Y2In2BN5 (R-3m)

Y2In2BN5 was modelled from Y2Sc2AlN5 (R-3m; itself made from ScN by substitution) by replacing Sc by In, then replacing Al by B.

HSE06: hybrid DFT (our DFT code), gave the structure
r2SCAN: meta-GGA DFT (our DFT code), relaxed for itself
PET-OMAD-S: machine-learned potential, relaxed for itself

Computing times, on virtual CPUs of a shared AMD EPYC server
Method | k-points | One run
HSE06 (our DFT code) | 9×9×9 | 37 s on 8 CPUs
r2SCAN (our DFT code) | 9×9×9 | 66 s on 1 CPU
r2SCAN+rVV10 (our DFT code) | 9×9×9 | 32 s on 1 CPU
HISS (our DFT code) | 5×5×5 | 39 s on 2 CPUs
PET-OMAD-S | n/a | under 1 s on 1 CPU
One run is the wall time to compute the 10-atom cell from scratch, at fixed geometry with those k-points, plus any analysis of its bands, orbitals and charges, which differs between methods. Semilocal runs correct the energies, forces and stresses of HISS (our DFT code) for a coarse k-mesh, and a single run's time leaves them out.

A machine-learned potential finds that this structure, once disturbed, distorts and gains at least 574 meV per atom.

The crystal is trigonal (R-3m). Its primitive cell in fractional coordinates:
a, b, c = 3.279, 3.279, 12.802 Å; α, β, γ = 97.36°, 97.36°, 60°
N 0.096 0.096 0.2881
N 0.6905 0.6905 0.0716
N 0.3095 0.3095 0.9284
N 0.904 0.904 0.7119
N 0.5 0.5 0.5
B 0 0 0
In 0.798 0.798 0.394
In 0.202 0.202 0.606
Y 0.3926 0.3926 0.1778
Y 0.6074 0.6074 0.8222

At 0 K, HSE06 finds it unstable, with imaginary vibration at the zone centre (down to 547i cm⁻¹).

Band gap (eV): HSE06 gives 1.67, r2SCAN gives 0.90
Formation energy (eV/atom): HSE06 gives −0.135, r2SCAN gives −0.310, PET-OMAD-S gives −0.297
Volume per atom (Å³): HSE06 gives 11.79, r2SCAN gives 11.98, PET-OMAD-S gives 11.74
Harmonic-mean electron mass (m_e): r2SCAN gives 0.167
Harmonic-mean hole mass (m_e): r2SCAN gives 0.67

In HSE06 the gap is indirect. In VASP, PBEsol gives a formation energy of −0.313 eV/atom (while in our DFT code it gives −0.272 eV/atom). The hybrid HISS in our DFT code disagrees on the band gap, giving 2.53 eV. Local-orbital PBEsol in the program SIESTA disagrees on the formation energy, giving −0.539 eV/atom.